Crystal record: In7GaSe8 (Cm)

This crystal was modelled from InSe (P-6m2) by replacing 12.5% of the In by Ga in an ordered pattern.

Method
Structure relaxed by r2SCAN+D3(BJ) in the program VASP. Also run on that structure: the hybrid HSE06+D3(BJ) (VASP). Relaxed separately: rev-vdW-DF2 (VASP).

Computing times, on virtual CPUs of a shared Intel Xeon server
Method | k-points | One run
r2SCAN+D3(BJ) (VASP) | 6×6×6 | 3.9 min on 16 CPUs
rev-vdW-DF2 (VASP) | 6×6×6 | 2.8 min on 16 CPUs
HSE06+D3(BJ) (VASP) | 3×3×3 | 25 min on 16 CPUs
One run is the wall time to compute the 16-atom cell from scratch, at fixed geometry with those k-points, plus any analysis of its bands, orbitals and charges, which differs between methods.

Structure
The crystal is monoclinic (Cm). Its primitive cell in POSCAR format:
In7GaSe8
1.0
-3.9869 0 0
0 6.913 0.003
-1.9934 -3.4634 -16.7824
Se Ga In
8 1 7
Direct
0.1699 0.8317 0.6602
0.6699 0.3297 0.6602
0.3292 0.6698 0.3416
0.8295 0.1711 0.3411
0.5743 0.0781 0.8513
0.0779 0.6045 0.8442
0.9215 0.7511 0.157
0.4242 0.236 0.1516
0.0421 0.9536 0.9158
0.5409 0.4633 0.9182
0.4584 0.5429 0.0831
0.9636 0.0334 0.0729
0.2084 0.1252 0.5831
0.7079 0.6256 0.5842
0.2914 0.0421 0.4172
0.7909 0.5419 0.4183

Properties
Property | Method and value
Band gap (eV) | r2SCAN+D3(BJ) gives 0.81, HSE06+D3(BJ) gives 1.15, rev-vdW-DF2 gives 0.14
Formation energy (eV/atom) | r2SCAN+D3(BJ) gives −0.657, rev-vdW-DF2 gives −0.486
Volume per atom (Å³) | r2SCAN+D3(BJ) gives 28.91, rev-vdW-DF2 gives 29.23
Harmonic-mean electron mass (m_e) | r2SCAN+D3(BJ) gives 0.120

In r2SCAN+D3(BJ) the gap is direct in this ordered cell; the valence edge is mainly Se p.

Stability
At 0 K, the machine-learned potential SevenNet-l3i5+D3(BJ) finds no imaginary vibration in a supercell of 64 atoms. Its r2SCAN+D3(BJ) energy of mixing from InSe and GaSe in the P-6m2 structure is +9 meV/atom.